Magnetic moments of K14Co2O9 (P-3)

The starting structure is that of Na14Mn2O9 (P3), with Mn replaced by Co, and Na replaced by K.

VASP relaxed the atoms and the lattice in PBE+U, with PBE PAW potentials (O, K_sv, Co), a 520 eV cutoff, Gaussian smearing of 0.05 eV, U = 3.32 eV on Co d and 4×4×2 k-points along the computed cell's own vectors. r2SCAN was run once at that geometry, with no U, from the same starting spins. The spins are collinear and spin–orbit coupling is left out, so no moment has an orbital part. An atom's moment is the part within a sphere round it, so the atoms' moments needn't add up to the cell's. In a test, such moments on V to Ni lay typically 0.2 to 0.4 μB from measured ordered moments. In a test, a search of spin orders like the one below ended with antiparallel spins for three in four known antiferromagnets, and with parallel ones for seven in eight ferromagnets.

Computing times, on virtual CPUs of a shared Intel Xeon server
Method | k-points | Work | Runs | Total CPU time
PBE+U (VASP) | 4×4×2 | 1 cell of 25 atoms, relaxed | 3 | 88 min
r2SCAN (VASP) | 4×4×2 | 1 cell of 25 atoms, fixed geometry | 1 | 76 min
A total includes any relaxation, mostly from another method's geometry, and further runs for band edges, spin states, other properties or references, whose cells and meshes can differ.

The PBE+U formation energy is against the pure elements, each relaxed by the same method but with no U on Co. It includes the fitted corrections of Wang et al. (2021) that the Materials Project uses: −0.687 eV for each O and −1.638 eV for each Co. In a test on known compounds, such values lay typically 0.05 eV per atom from measured enthalpies, and over 0.18 in one case of ten. It doesn't show whether the crystal is stable against other compounds.

The crystal is trigonal (P-3). Its 25-atom cell in JSON:
{"lattice_angstrom": [[7.5286, 0.0, 0.0], [-3.7643, 6.5199, 0.0], [0.0, 0.0, 10.6986]], "species": ["O", "O", "O", "O", "O", "O", "O", "O", "O", "K", "K", "K", "K", "K", "K", "K", "K", "K", "K", "K", "K", "K", "K", "Co", "Co"], "fractional": [[0.3333, 0.6667, 0.0745], [0.6667, 0.3333, 0.9255], [0.0, 0.0, 0.0], [0.9114, 0.6124, 0.6668], [0.3876, 0.299, 0.6668], [0.701, 0.0886, 0.6668], [0.0886, 0.3876, 0.3332], [0.6124, 0.701, 0.3332], [0.299, 0.9114, 0.3332], [0.0, 0.0, 0.2504], [0.0, 0.0, 0.7496], [0.0666, 0.3833, 0.5956], [0.6167, 0.6833, 0.5956], [0.3167, 0.9334, 0.5956], [0.9334, 0.6167, 0.4044], [0.3833, 0.3167, 0.4044], [0.6833, 0.0666, 0.4044], [0.6637, 0.6408, 0.0958], [0.3592, 0.0229, 0.0958], [0.9771, 0.3363, 0.0958], [0.3363, 0.3592, 0.9042], [0.6408, 0.9771, 0.9042], [0.0229, 0.6637, 0.9042], [0.3333, 0.6667, 0.2682], [0.6667, 0.3333, 0.7318]]}

Spin moments in μB, in the same order of atoms:
PBE+U: 0.05 0.05 0.00 0.05 0.05 0.05 0.05 0.05 0.05 0.00 0.00 0.00 0.00 0.00 0.00 0.00 0.00 0.00 0.00 0.00 0.00 0.00 0.00 2.64 2.64
r2SCAN: 0.08 0.08 0.00 0.07 0.07 0.07 0.07 0.07 0.07 0.00 0.00 0.00 0.00 0.00 0.00 0.00 0.00 0.00 0.00 0.00 0.00 0.00 0.00 2.58 2.58

Net spin moment of the 25-atom cell: PBE+U gives 6.00 μB, r2SCAN gives 6.00 μB
Formation energy: PBE+U gives −1.286 eV/atom
Volume: PBE+U gives 21.01 Å³ per atom

In PBE+U the state given has parallel spins, and a gap at the computed k-points. Its spins started with sizes of 4 μB on Co. The crystal was first relaxed from a start with parallel spins, and one other pattern of signs was then tried at that geometry. The first state is the one given. The other had antiparallel spins that cancel, and lay within 1 meV per atom of Co of it, above or below. So small a difference leaves the true order open. The relaxation kept the symmetry of the atoms and their starting spins. Any distortions of under 0.02 Å were then averaged out. The crystal started in the space group P3 and ended in P-3.